Crystal record: TaWMo2Ge4Si4 (Imm2)

This crystal was modelled from WMoGe2Si2 (Amm2; itself made from WSi2 by substitution) by replacing 50% of the W by Ta in an ordered pattern.

Method
We optimised the atoms and lattice with plane-wave r2SCAN in our DFT code, keeping the symmetry. For comparison we relaxed it with the hybrid HSE06 (our DFT code) and PBEsol (our DFT code).

Computing times, on virtual CPUs of a shared Intel Xeon server
Method | k-points | One run
r2SCAN (our DFT code) | 8×8×8 | 2.7 min on 4 CPUs
r2SCAN (VASP) | 8×8×8 | not given
PBEsol (our DFT code) | 8×8×8 | 2.9 min on 2 CPUs
MVS (VASP) | 8×8×8 | not given
r2SCAN+SOC (our DFT code) | 8×8×8 | 6.9 min on 4 CPUs
HSE06 (our DFT code) | 8×8×8 | 8.8 min on 16 CPUs
One run is the wall time to compute the 12-atom cell from scratch, at fixed geometry with those k-points, plus any analysis of its bands, orbitals and charges, which differs between methods.

HSE06 tends to make a metal's bands too wide and its moments too large, so a GGA is often nearer to measurement. The density of states is a broadened average over interpolated bands, and can be 20% or more from the value at the Fermi level itself.

Properties
Property | Method and value
Formation energy (eV/atom) | r2SCAN gives −0.193, HSE06 gives −0.263, PBEsol gives −0.339
Volume per atom (Å³) | r2SCAN gives 14.48, HSE06 gives 14.36, PBEsol gives 14.33
Density of states within 0.4 eV of E_F (states/eV per atom) | r2SCAN gives 0.26, HSE06 gives 0.23, PBEsol gives 0.28

It has no band gap in r2SCAN. It has none in HSE06 either.

Stability
At 0 K, the machine-learned potential PET-OMAD-S finds no imaginary vibration in a supercell of 24 atoms. Its r2SCAN energy of mixing from WMoGe2Si2 and TaMoGe2Si2 in the Amm2 structure is +3 meV/atom.

Structure
The crystal is orthorhombic (Imm2). Its primitive cell in POSCAR format:
TaWMo2Ge4Si4
1.0
0 -4.6389 0
4.6372 -2.3195 4.0373
-4.6372 -2.3195 4.0373
Si Ge Mo Ta W
4 4 2 1 1
Direct
0.3358 0.6624 0.6659
0.3358 0.1659 0.1624
0.1628 0.0872 0.5872
0.1648 0.5852 0.0852
0.664 0.3347 0.3373
0.664 0.8373 0.8347
0.8365 0.4135 0.9135
0.8356 0.9144 0.4144
0.0037 0.9969 0.9958
0.0037 0.4958 0.4969
0.4971 0.7529 0.2529
0.4962 0.2538 0.7538